Relaxed structures: Ac2NOBr

In Ac2NOBr, a fraction x of the Br atoms was replaced by Cl. Every composition used one cell of 10 atoms with 2 of these sites, and the atoms and the lattice relaxed.

Ac2NOBr (I-4m2), relaxed in r2SCAN (our DFT code):
{"group": "I-4m2", "cell": {"a": 4.276, "c": 13.826}, "sites": [["Ac", "4e", 0, 0, 0.336], ["Br", "2a", 0, 0, 0], ["N", "2c", 0, 0.5, 0.25], ["O", "2d", 0, 0.5, 0.75]]}

Ac2NOBr (I-4m2), relaxed in PBEsol (our DFT code):
{"group": "I-4m2", "cell": {"a": 4.223, "c": 13.547}, "sites": [["Ac", "4e", 0, 0, 0.338], ["Br", "2a", 0, 0, 0], ["N", "2c", 0, 0.5, 0.25], ["O", "2d", 0, 0.5, 0.75]]}

Ac2NOBr (I-4m2), relaxed in LDA (VASP):
{"group": "I-4m2", "cell": {"a": 4.187, "c": 13.247}, "sites": [["Ac", "4e", 0, 0, 0.3402], ["Br", "2a", 0, 0, 0], ["N", "2c", 0, 0.5, 0.25], ["O", "2d", 0, 0.5, 0.75]]}

Ac4N2O2BrCl (C222), unstable to distortion according to a learned potential, relaxed in PBEsol (our DFT code):
{"group": "C222", "cell": {"a": 5.946, "b": 13.4, "c": 5.946}, "sites": [["Ac", "4g", 0, 0.3395, 0], ["Ac", "4h", 0, 0.1604, 0.5], ["Br", "2c", 0, 0.5, 0.5], ["Cl", "2a", 0, 0, 0], ["N", "4k", 0.25, 0.25, 0.7499], ["O", "4k", 0.25, 0.25, 0.25]]}

Ac4N2O2BrCl (C222), unstable to distortion according to a learned potential, relaxed in LDA (VASP):
{"group": "C222", "cell": {"a": 5.893, "b": 13.094, "c": 5.893}, "sites": [["Ac", "4g", 0, 0.3418, 0], ["Ac", "4h", 0, 0.158, 0.5], ["Br", "2c", 0, 0.5, 0.5], ["Cl", "2a", 0, 0, 0], ["N", "4k", 0.25, 0.25, 0.7499], ["O", "4k", 0.25, 0.25, 0.2501]]}

Ac2NOCl (I-4m2), relaxed in r2SCAN (our DFT code):
{"group": "I-4m2", "cell": {"a": 4.235, "c": 13.467}, "sites": [["Ac", "4e", 0, 0, 0.3396], ["Cl", "2a", 0, 0, 0], ["N", "2c", 0, 0.5, 0.25], ["O", "2d", 0, 0.5, 0.75]]}

Ac2NOCl (I-4m2), relaxed in PBEsol (our DFT code):
{"group": "I-4m2", "cell": {"a": 4.183, "c": 13.236}, "sites": [["Ac", "4e", 0, 0, 0.3414], ["Cl", "2a", 0, 0, 0], ["N", "2c", 0, 0.5, 0.25], ["O", "2d", 0, 0.5, 0.75]]}

Ac2NOCl (I-4m2), relaxed in LDA (VASP):
{"group": "I-4m2", "cell": {"a": 4.144, "c": 12.924}, "sites": [["Ac", "4e", 0, 0, 0.3439], ["Cl", "2a", 0, 0, 0], ["N", "2c", 0, 0.5, 0.25], ["O", "2d", 0, 0.5, 0.75]]}
